Relaxed structures: BiSbSeTe2

One point defect at a time was put into BiSbSeTe2: Bi-on-Sb antisite; Te vacancy (next to 3 Bi); Te interstitial. The perfect cell has 35 atoms. Its lattice was held, and the atoms relaxed.

A neutral Bi-on-Sb antisite in BiSbSeTe2 (R3m), 35-atom cell, relaxed in PBE+D3(BJ) (VASP):
{"group": "R3", "cell": {"a": 11.228, "c": 29.509}, "sites": [["Bi", "3a", 0, 0, 0.1765], ["Bi", "3a", 0, 0, 0.9656], ["Bi", "9b", 0.0494, 0.811, 0.6324], ["Bi", "9b", 0.1431, 0.4285, 0.9656], ["Sb", "9b", 0.0476, 0.8103, 0.8435], ["Sb", "9b", 0.1422, 0.4298, 0.1768], ["Se", "3a", 0, 0, 0.5696], ["Se", "9b", 0.0482, 0.8081, 0.2367], ["Se", "9b", 0.1428, 0.4293, 0.5695], ["Te", "3a", 0, 0, 0.3602], ["Te", "3a", 0, 0, 0.7852], ["Te", "9b", 0.0462, 0.8087, 0.4519], ["Te", "9b", 0.0473, 0.8097, 0.027], ["Te", "9b", 0.1374, 0.4218, 0.7842], ["Te", "9b", 0.1444, 0.4281, 0.3601]]}

A neutral Te vacancy (next to 3 Bi) in BiSbSeTe2 (R3m), 35-atom cell, relaxed in PBE+D3(BJ) (VASP):
{"group": "R3", "cell": {"a": 11.228, "c": 29.509}, "sites": [["Bi", "3a", 0, 0, 0.3948], ["Bi", "9b", 0.0519, 0.8123, 0.0614], ["Bi", "9b", 0.1613, 0.4515, 0.394], ["Sb", "3a", 0, 0, 0.6039], ["Sb", "9b", 0.0442, 0.8087, 0.2726], ["Sb", "9b", 0.1425, 0.4293, 0.6054], ["Se", "3a", 0, 0, 0.9979], ["Se", "9b", 0.0473, 0.8066, 0.6642], ["Se", "9b", 0.1345, 0.43, 0.9996], ["Te", "3a", 0, 0, 0.2139], ["Te", "9b", 0.0476, 0.8129, 0.8803], ["Te", "9b", 0.0537, 0.8088, 0.4546], ["Te", "9b", 0.1414, 0.4214, 0.7878], ["Te", "9b", 0.1435, 0.4269, 0.2138]]}

A neutral Te interstitial in BiSbSeTe2 (R3m), 35-atom cell, relaxed in PBE+D3(BJ) (VASP):
36
Lattice="-2.122 -11.0261 0 -8.4879 7.3508 0 -2.122 6.1256 -9.8362" pbc="T T T"
Se -6.251 6.094 -9.783
Bi -4.3 -2.51 -8.261
Bi -10.609 1.034 -8.231
Bi -6.391 1.341 -8.133
Bi -10.554 8.538 -8.108
Bi -8.436 4.912 -8.048
Bi -4.197 4.858 -7.959
Bi -6.29 8.545 -7.903
Te -10.694 3.478 -6.605
Te -4.313 -0.035 -6.516
Te -8.471 0.065 -6.285
Te -2.031 3.604 -6.251
Te -6.206 -3.707 -6.186
Te -6.356 3.676 -6.171
Te -8.483 7.334 -6.207
Te -9.745 4.808 -3.974
Te -2.977 -0.436 -3.604
Te -4.144 -4.861 -3.507
Te -6.441 -1.312 -3.514
Te -10.622 -1.194 -3.514
Te -4.203 2.588 -3.488
Te -6.274 6.11 -3.518
Te -8.257 2.192 -3.418
Sb -2.047 -6.096 -1.758
Sb -6.266 -6.012 -1.847
Sb -8.526 -2.475 -1.829
Sb -4.309 -2.408 -1.764
Sb -6.163 1.098 -1.708
Sb -8.174 4.718 -1.654
Sb -2.079 1.474 -1.645
Se -8.568 7.201 -0.169
Se -6.392 -3.588 -0.116
Se -2.055 -3.637 -0.085
Se -8.403 -0.031 -0.071
Se -4.266 -7.193 -0.011
Se -6.102 3.423 -0.03
